Relaxed structures: ZrMoS4

One point defect at a time was put into ZrMoS4: S vacancy (next to 1 Mo and 2 Zr); Zr vacancy; S-on-Mo antisite. The perfect cell has 24 atoms. Its lattice was held, and the atoms relaxed.

ZrMoS4 (Pmma), relaxed in LDA (CP2K):
{"group": "Pmma", "cell": {"a": 11.684, "b": 3.286, "c": 5.797}, "sites": [["Mo", "2e", 0.25, 0, 0.6656], ["S", "4i", 0.1148, 0, 0.3495], ["S", "4j", 0.1201, 0.5, 0.8186], ["Zr", "2f", 0.25, 0.5, 0.1743]]}

A neutral S vacancy (next to 1 Mo and 2 Zr) in ZrMoS4 (Pmma), 24-atom cell, relaxed in PBE+D3(BJ) (VASP):
23
Lattice="0 6.6238 0 0 -3.3119 -5.86 -11.8203 0 0" pbc="T T T"
Zr -8.877 -1.55 -4.896
Zr -8.877 1.55 -4.896
S -4.495 -1.662 -4.817
S -1.441 -1.656 -4.813
S -4.495 1.662 -4.817
S -1.441 1.656 -4.813
Mo -2.972 0 -3.924
Mo -2.966 3.312 -3.925
S -10.501 0 -3.825
S -7.264 0 -3.777
S -10.138 3.312 -3.758
S -4.557 0 -2.07
S -1.374 0 -2.076
S -4.56 3.312 -2.075
S -1.359 3.312 -2.081
Mo -8.902 0 -1.938
Mo -8.884 3.312 -1.763
S -7.326 1.644 -1.062
Zr -2.963 1.659 -1.053
S -7.326 4.98 -1.062
Zr -2.963 4.964 -1.053
S -10.446 1.635 -1.005
S -10.446 4.989 -1.005

A neutral S vacancy (next to 1 Mo and 2 Zr) in ZrMoS4 (Pmma), 24-atom cell, relaxed in LDA (CP2K):
23
Lattice="0 6.5723 0 0 -3.2861 -5.7975 -11.6841 0 0" pbc="T T T"
S -4.449 -1.646 -4.779
S -1.417 -1.643 -4.771
Zr -8.766 -1.546 -4.832
Zr -8.766 1.546 -4.832
S -4.449 1.646 -4.779
S -1.417 1.643 -4.771
Mo -2.937 0 -3.884
Mo -2.935 3.286 -3.885
S -10.378 0 -3.787
S -7.171 0 -3.733
S -10.042 3.286 -3.724
S -1.351 0 -2.053
S -1.338 3.286 -2.058
S -4.512 0 -2.047
S -4.507 3.286 -2.048
Mo -8.796 0 -1.915
Mo -8.795 3.286 -1.752
S -7.239 1.638 -1.051
S -7.239 4.934 -1.051
S -10.33 1.625 -0.98
Zr -2.928 1.646 -1.042
S -10.33 4.947 -0.98
Zr -2.928 4.927 -1.042

A neutral Zr vacancy in ZrMoS4 (Pmma), 24-atom cell, relaxed in PBE+D3(BJ) (VASP):
{"group": "Amm2", "cell": {"a": 11.82, "b": 6.624, "c": 11.72}, "sites": [["Mo", "4d", 0, 0.2497, 0.0841], ["Mo", "4e", 0.5, 0.2447, 0.4361], ["S", "4c", 0.129, 0, 0.1609], ["S", "4c", 0.129, 0, 0.6612], ["S", "4c", 0.3712, 0, 0.3461], ["S", "4c", 0.4118, 0, 0.8113], ["S", "8f", 0.1354, 0.2499, 0.9268], ["S", "8f", 0.3601, 0.2381, 0.0714], ["Zr", "2a", 0, 0, 0.3398], ["Zr", "2a", 0, 0, 0.8404], ["Zr", "2b", 0.5, 0, 0.1642]]}

A neutral Zr vacancy in ZrMoS4 (Pmma), 24-atom cell, relaxed in LDA (CP2K):
{"group": "Amm2", "cell": {"a": 11.684, "b": 6.572, "c": 11.595}, "sites": [["Mo", "4d", 0, 0.2495, 0.6021], ["Mo", "4e", 0.5, 0.2358, 0.4131], ["S", "4c", 0.1294, 0, 0.1792], ["S", "4c", 0.1303, 0, 0.6804], ["S", "4c", 0.3688, 0, 0.3223], ["S", "4c", 0.4113, 0, 0.7947], ["S", "8f", 0.1356, 0.25, 0.9451], ["S", "8f", 0.3613, 0.2467, 0.0537], ["Zr", "2a", 0, 0, 0.3579], ["Zr", "2a", 0, 0, 0.8579], ["Zr", "2b", 0.5, 0, 0.1421]]}

A neutral S-on-Mo antisite in ZrMoS4 (Pmma), 24-atom cell, relaxed in PBE+D3(BJ) (VASP):
{"group": "Amm2", "cell": {"a": 11.82, "b": 6.624, "c": 11.72}, "sites": [["Mo", "2a", 0, 0, 0.3254], ["Mo", "2b", 0.5, 0, 0.1727], ["Mo", "2b", 0.5, 0, 0.6724], ["S", "2a", 0, 0, 0.8967], ["S", "4c", 0.1345, 0, 0.1709], ["S", "4c", 0.1411, 0, 0.6465], ["S", "4c", 0.3648, 0, 0.3309], ["S", "4c", 0.365, 0, 0.8303], ["S", "8f", 0.13, 0.2382, 0.3988], ["S", "8f", 0.371, 0.2499, 0.0965], ["Zr", "4d", 0, 0.2476, 0.5794], ["Zr", "4e", 0.5, 0.2494, 0.9178]]}

A neutral S-on-Mo antisite in ZrMoS4 (Pmma), 24-atom cell, relaxed in LDA (CP2K):
{"group": "Amm2", "cell": {"a": 11.684, "b": 6.572, "c": 11.595}, "sites": [["Mo", "2a", 0, 0, 0.3246], ["Mo", "2b", 0.5, 0, 0.1737], ["Mo", "2b", 0.5, 0, 0.6733], ["S", "2a", 0, 0, 0.897], ["S", "4c", 0.1351, 0, 0.1694], ["S", "4c", 0.1416, 0, 0.646], ["S", "4c", 0.3642, 0, 0.3318], ["S", "4c", 0.3646, 0, 0.8313], ["S", "8f", 0.1311, 0.2384, 0.3988], ["S", "8f", 0.3704, 0.25, 0.0965], ["Zr", "4d", 0, 0.2479, 0.5782], ["Zr", "4e", 0.5, 0.2496, 0.9186]]}
